Rb4WSeO6 (P3)

Rb4WSeO6 was built from Cs4WTeO6 (P3; itself made from Cs2TeO3 by substitution) by replacing Te by Se, then replacing Cs by Rb.

LDA: plane-wave DFT (VASP), gave the structure
HSE06: hybrid DFT (VASP), at the LDA geometry
PET-OMat-S+D3(BJ): machine-learned potential, relaxed for itself
LAK: meta-GGA DFT (VASP), at the LDA geometry

Computing times, on virtual CPUs of a shared server
Method | k-points | One run
LDA (VASP) | 4×4×3 | 2.2 min on 1 CPU
LAK (VASP) | 4×4×3 | 9.4 min on 1 CPU
HSE06 (VASP) | 2×2×2 | 7.2 min on 2 CPUs
PET-OMat-S+D3(BJ) | n/a | under 1 s on 1 CPU
One run is the wall time to compute the 12-atom cell from scratch, at fixed geometry with those k-points, plus any analysis of its bands, orbitals and charges, which differs between methods.

Spin-orbit coupling is left out of the properties listed below, though the crystal holds W.

{"space_group": "P3 (No. 143)", "abc_angstrom": [6.319, 6.319, 7.403], "angles": [90, 90, 120], "sites": [["O", "3d", 0.6041, 0.0265, 0.7626], ["O", "3d", 0.1027, 0.2781, 0.2763], ["Se", "1a", 0, 0, 0.1755], ["Rb", "1b", 0.3333, 0.6667, 0.0182], ["Rb", "1a", 0, 0, 0.628], ["Rb", "1c", 0.6667, 0.3333, 0.2804], ["Rb", "1b", 0.3333, 0.6667, 0.5053], ["W", "1c", 0.6667, 0.3333, 0.7758]]}

W has 3 O at 1.78 Å.

At 0 K, PET-OMat-S+D3(BJ) finds a vibration that is very soft or unstable.

Property | Method and value
Band gap (eV) | LDA gives 2.31, HSE06 gives 3.85, LAK gives 2.97
Formation energy (eV/atom) | LDA gives −1.854
Volume per atom (Å³) | LDA gives 21.34, PET-OMat-S+D3(BJ) gives 23.42
Bulk modulus (GPa) | PET-OMat-S+D3(BJ) gives 23

In LDA the gap is nearly direct; the valence edge is mainly W d and W s; the conduction edge is mainly W d and O p.